Relaxed structures: NbVO5

Films of NbVO5 with (010) faces were cut to different thicknesses. Each has the bulk's composition, and bare surfaces. Indices refer to the conventional cell of the ordered crystal (Cm). The in-plane lattice was held at the bulk's, and all atoms relaxed.

NbVO5 (Cm), relaxed in PBE (Quantum ESPRESSO):
{"group": "Cm", "cell": {"a": 12.353, "b": 3.727, "c": 4.123, "beta": 90.61}, "sites": [["Nb", "2a", 0.1473, 0, 0.0803], ["O", "2a", 0.1444, 0, 0.5089], ["O", "2a", 0.1897, 0.5, 0.0015], ["O", "2a", 0.321, 0, 0.9923], ["O", "2a", 0.3519, 0.5, 0.515], ["O", "2a", 0.4924, 0.5, 0], ["V", "2a", 0.3533, 0.5, 0.9021]]}

The (010) surface of NbVO5 (Cm), 3.7 Å film, relaxed in PBE (Quantum ESPRESSO):
14
Lattice="4.1228 0.002 0 -0.1371 12.353 0 0 0 14.863" pbc="T T F"
O 0.115 2.514 6.059
O 2.024 4.454 6.321
O 3.896 9.655 6.503
Nb 3.768 4.381 6.742
O 4.017 6.262 7.028
O 1.889 7.981 6.958
V 0.303 7.995 7.236
V 0.371 1.819 7.627
O 4.086 0.086 7.835
O 1.957 1.804 7.905
Nb 3.7 10.558 8.121
O 3.965 3.479 8.36
O 1.955 10.631 8.542
O 0.047 8.691 8.804

The (010) surface of NbVO5 (Cm), 5.6 Å film, relaxed in PBE (Quantum ESPRESSO):
21
Lattice="4.1228 0.002 0 -0.1371 12.353 0 0 0 16.726" pbc="T T F"
O 1.858 8.068 5.611
O 1.881 4.41 5.824
O 4.016 6.36 6.252
Nb 3.489 4.521 6.541
V 0.74 7.85 6.716
O 3.939 9.384 6.834
O 4.062 2.702 6.896
O 4.066 0.034 8.363
V 0.35 1.76 8.363
O 1.956 1.762 8.363
O 3.062 4.829 8.363
O 1.453 7.562 8.363
O 1.853 10.531 8.363
Nb 3.638 10.491 8.363
O 4.062 2.702 9.83
O 3.939 9.384 9.892
V 0.74 7.85 10.01
Nb 3.489 4.521 10.185
O 4.016 6.36 10.474
O 1.881 4.41 10.902
O 1.858 8.068 11.115

The (010) surface of NbVO5 (Cm), 7.5 Å film, relaxed in PBE (Quantum ESPRESSO):
28
Lattice="4.1228 0.002 0 -0.1371 12.353 0 0 0 18.589" pbc="T T F"
O -0.064 6.436 6.141
O 2 4.519 6.316
O -0.031 9.401 6.547
O 0.011 2.647 6.613
Nb 3.756 4.599 6.679
V 0.357 7.821 7.172
O 1.954 7.679 7.288
O 3.956 12.273 7.554
V 0.388 1.598 7.944
O 1.992 1.589 8.031
O 1.894 10.458 8.205
Nb 3.662 10.499 8.153
O 3.937 4.783 8.495
O 4.018 8.359 8.915
O 4.087 2.182 9.674
O 3.869 10.96 10.094
O 1.963 4.281 10.384
Nb 3.731 4.322 10.436
V 0.32 7.775 10.645
O 1.923 7.765 10.558
O 4.025 6.097 11.035
O 2.023 1.503 11.301
V 0.426 1.644 11.417
Nb 3.687 10.776 11.91
O 0.037 3.224 12.042
O -0.057 8.824 11.976
O 1.931 10.696 12.273
O 0.005 0.259 12.448

The (010) surface of NbVO5 (Cm), 9.3 Å film, relaxed in PBE (Quantum ESPRESSO):
35
Lattice="4.1228 0.002 0 -0.1371 12.353 0 0 0 20.452" pbc="T T F"
O 2.049 4.28 6.005
O 4.048 6.309 5.973
O -0.091 9.684 6.375
Nb 3.778 4.457 6.485
O 1.944 7.924 6.478
V 0.348 7.961 6.639
O 0.04 2.495 6.968
O 1.984 10.389 8.246
Nb 3.753 10.373 8.218
O 3.738 4.753 8.284
O -0.11 12.29 8.279
O 0.013 8.214 8.37
V 0.366 1.656 8.456
O 1.972 1.713 8.585
O 4.033 2.421 10.226
O 1.786 4.395 10.226
Nb 3.551 4.469 10.226
O -0.063 6.35 10.226
V 0.409 7.994 10.226
O 2.004 7.997 10.226
O -0.078 9.936 10.226
O 1.972 1.713 11.867
V 0.366 1.656 11.996
O 0.013 8.214 12.082
O 3.738 4.753 12.168
O 1.984 10.389 12.206
Nb 3.753 10.373 12.234
O -0.11 12.29 12.173
O 0.04 2.495 13.484
V 0.348 7.961 13.813
Nb 3.778 4.457 13.967
O 1.944 7.924 13.974
O -0.091 9.684 14.077
O 2.049 4.28 14.447
O 4.048 6.309 14.479
